Relaxed structures: CsBr

One point defect at a time was put into CsBr: Br vacancy; Cs vacancy; O interstitial. The perfect cell has 32 atoms. Its lattice was held, and the atoms relaxed.

A neutral Br vacancy in CsBr (Fm-3m), 32-atom cell, spin-polarized, relaxed in PBEsol (VASP):
{"group": "Im-3m", "cell": {"a": 14.402}, "sites": [["Br", "6b", 0, 0, 0.5], ["Br", "24h", 0, 0.2499, 0.2499], ["Cs", "8c", 0.25, 0.25, 0.25], ["Cs", "12d", 0, 0.25, 0.5], ["Cs", "12e", 0, 0, 0.2517]]}

A neutral Cs vacancy in CsBr (Fm-3m), 32-atom cell, spin-polarized, relaxed in PBEsol (VASP):
{"group": "Im-3m", "cell": {"a": 14.402}, "sites": [["Br", "8c", 0.25, 0.25, 0.25], ["Br", "12d", 0, 0.25, 0.5], ["Br", "12e", 0, 0, 0.2608], ["Cs", "6b", 0, 0, 0.5], ["Cs", "24h", 0, 0.2487, 0.2487]]}

A neutral O interstitial in CsBr (Fm-3m), 32-atom cell, relaxed in PBEsol (VASP):
{"group": "R3m", "cell": {"a": 20.368, "c": 12.473}, "sites": [["Br", "3a", 0, 0, 0.2106], ["Br", "9b", 0.0063, 0.5032, 0.2445], ["Br", "9b", 0.0826, 0.1652, 0.9177], ["Br", "9b", 0.1697, 0.0848, 0.5867], ["Br", "18c", 0.0849, 0.4163, 0.915], ["Cs", "3a", 0, 0, 0.746], ["Cs", "9b", 0.0007, 0.5004, 0.7515], ["Cs", "9b", 0.0797, 0.1595, 0.4134], ["Cs", "9b", 0.1789, 0.0895, 0.072], ["Cs", "18c", 0.0833, 0.4156, 0.4151], ["O", "3a", 0, 0, 0.3551]]}
